Orthorhombic Lu6Co2Sn from first principles

The starting structure is Materials Project mp-1210568.

Method
VASP relaxed the atoms and the lattice in PBE, with PBE PAW potentials (Co, Sn_d, Lu_3), a 520 eV cutoff, Gaussian smearing of 0.1 eV and 4×4×4 k-points along the computed cell's own vectors. The spins are collinear and spin–orbit coupling is left out, so no moment has an orbital part. An atom's moment is the part within a sphere round it, so the atoms' moments needn't add up to the cell's.

Computing times, on virtual CPUs of a shared Intel Xeon server
Method | k-points | Work | Runs | Total CPU time
PBE (VASP) | 4×4×4 | 1 cell of 18 atoms, relaxed | 6 | 6.3 h
A total includes any relaxation, mostly from another method's geometry, and further runs for band edges, spin states, other properties or references, whose cells and meshes can differ.

The PBE formation energy is against the pure elements, each relaxed by the same method, and has no fitted corrections. In a test on known compounds, such values lay typically 0.05 eV per atom from measured enthalpies, and over 0.18 in one case of ten. It doesn't show whether the crystal is stable against other compounds.

Structure
The crystal is orthorhombic, Immm (No. 71), with a = 9.192 Å, b = 9.402 Å, c = 9.734 Å. These and the sites are of the conventional cell, and the computed one has 18 atoms.

Element | Site | Position | Spin moment in PBE (μB)
Co | 4h | 0, 0.1573, 1/2 | 0.00
Co | 4i | 0, 0, 0.1157 | 0.00
Sn | 2d | 0, 1/2, 0 | 0.00
Sn | 2b | 1/2, 0, 0 | 0.00
Lu | 8l | 0, 0.2897, 0.2624 | 0.00
Lu | 8n | 0.2158, 0.1840, 0 | 0.00
Lu | 8m | 0.1879, 0, 0.3253 | 0.00

Results
Property | Method and value
Net spin moment of the 18-atom cell | PBE gives 0.00 μB
Formation energy | PBE gives −0.379 eV/atom
Volume | PBE gives 23.37 Å³ per atom

In PBE the state given has no atom with a moment of 0.1 μB or more, and no gap or one of under 0.1 eV. Its spins started with sizes of 2.5 μB on Co. The crystal was first relaxed from a start with parallel spins, and two other patterns of signs were then tried at that geometry. Both ended with much the same moments as the first. An order that wasn't tried may lie lower. The relaxation kept the symmetry of the atoms and their starting spins. Any distortions of under 0.02 Å were then averaged out.